Relaxed structures: V2WO8

In V2WO8, every V atom was replaced by Nb or Ta. Each began in the structure of V2WO8, and the atoms and the lattice relaxed within its symmetry.

V2WO8 (Cm), relaxed in PBEsol (our DFT code) (doubtful: two programs disagree under PBEsol):
{"group": "Cm", "cell": {"a": 19.013, "b": 3.675, "c": 4.032, "beta": 90.2}, "sites": [["O", "2a", 0.0189, 0.5, 0.9143], ["O", "2a", 0.1015, 0, 0.8976], ["O", "2a", 0.1216, 0.5, 0.4132], ["O", "2a", 0.2111, 0.5, 0.9065], ["O", "2a", 0.3098, 0.5, 0.4092], ["O", "2a", 0.3101, 0, 0.8946], ["O", "2a", 0.4089, 0.5, 0.9129], ["O", "2a", 0.4992, 0.5, 0.3995], ["V", "2a", 0.1201, 0.5, 0.8066], ["V", "2a", 0.4999, 0.5, 0.0061], ["W", "2a", 0.3097, 0.5, 0.9771]]}

V2WO8 (Cm), relaxed in MS-PBEl (VASP):
{"group": "Cm", "cell": {"a": 18.98, "b": 3.684, "c": 4.337, "beta": 90.27}, "sites": [["O", "2a", 0.0018, 0, 0.3795], ["O", "2a", 0.0911, 0, 0.9109], ["O", "2a", 0.1899, 0.5, 0.8995], ["O", "2a", 0.1906, 0, 0.3911], ["O", "2a", 0.2891, 0, 0.9103], ["O", "2a", 0.3768, 0, 0.4321], ["O", "2a", 0.3987, 0.5, 0.8956], ["O", "2a", 0.4808, 0, 0.9142], ["V", "2a", 0, 0, 0.0099], ["V", "2a", 0.3798, 0, 0.8016], ["W", "2a", 0.1905, 0, 0.9929]]}

Nb2WO8 (Cm), relaxed in PBEsol (our DFT code) (doubtful: two programs disagree under PBEsol):
{"group": "Cm", "cell": {"a": 20.503, "b": 3.786, "c": 3.936, "beta": 90.38}, "sites": [["Nb", "2a", 0.006, 0, 0.0403], ["Nb", "2a", 0.3739, 0, 0.156], ["O", "2a", 0.005, 0, 0.5848], ["O", "2a", 0.0982, 0, 0.089], ["O", "2a", 0.19, 0.5, 0.0783], ["O", "2a", 0.1901, 0, 0.5813], ["O", "2a", 0.2818, 0, 0.0981], ["O", "2a", 0.3743, 0, 0.6108], ["O", "2a", 0.3997, 0.5, 0.1006], ["O", "2a", 0.48, 0, 0.095], ["W", "2a", 0.1901, 0, 0.0281]]}

Ta2WO8 (Cm), relaxed in MS-PBEl (VASP):
{"group": "Cm", "cell": {"a": 20.701, "b": 3.815, "c": 3.932, "beta": 90.31}, "sites": [["O", "2a", 0.0062, 0, 0.3944], ["O", "2a", 0.0982, 0, 0.904], ["O", "2a", 0.1898, 0.5, 0.919], ["O", "2a", 0.1899, 0, 0.4162], ["O", "2a", 0.2816, 0, 0.911], ["O", "2a", 0.3739, 0, 0.4127], ["O", "2a", 0.3999, 0.5, 0.9063], ["O", "2a", 0.4801, 0, 0.9008], ["Ta", "2a", 0.0064, 0, 0.8604], ["Ta", "2a", 0.3734, 0, 0.9458], ["W", "2a", 0.1898, 0, 0.9671]]}

Ta2WO8 (Cm), held on the lattice of V2WO8, relaxed in r2SCAN (our DFT code) (doubtful: two programs disagree under PBEsol):
{"group": "Cm", "cell": {"a": 18.968, "b": 3.664, "c": 4.107, "beta": 90.12}, "sites": [["O", "2a", 0.0033, 0, 0.5527], ["O", "2a", 0.097, 0, 0.0903], ["O", "2a", 0.1907, 0, 0.5609], ["O", "2a", 0.1907, 0.5, 0.0535], ["O", "2a", 0.2828, 0, 0.1234], ["O", "2a", 0.3756, 0, 0.6659], ["O", "2a", 0.3966, 0.5, 0.1213], ["O", "2a", 0.4826, 0, 0.097], ["Ta", "2a", 0.0027, 0, 0.9834], ["Ta", "2a", 0.3764, 0, 0.235], ["W", "2a", 0.1908, 0, 0.979]]}

Ta2WO8 (Cm), held on the lattice of V2WO8, relaxed in PBEsol (our DFT code) (doubtful: two programs disagree under PBEsol):
{"group": "Cm", "cell": {"a": 19.013, "b": 3.675, "c": 4.032, "beta": 90.2}, "sites": [["O", "2a", 0.0173, 0.5, 0.9012], ["O", "2a", 0.1034, 0, 0.8793], ["O", "2a", 0.1239, 0.5, 0.3293], ["O", "2a", 0.2171, 0.5, 0.8774], ["O", "2a", 0.3092, 0, 0.9495], ["O", "2a", 0.3097, 0.5, 0.446], ["O", "2a", 0.403, 0.5, 0.9076], ["O", "2a", 0.497, 0.5, 0.4507], ["Ta", "2a", 0.1233, 0.5, 0.7707], ["Ta", "2a", 0.4974, 0.5, 0.0092], ["W", "2a", 0.3093, 0.5, 0.0168]]}
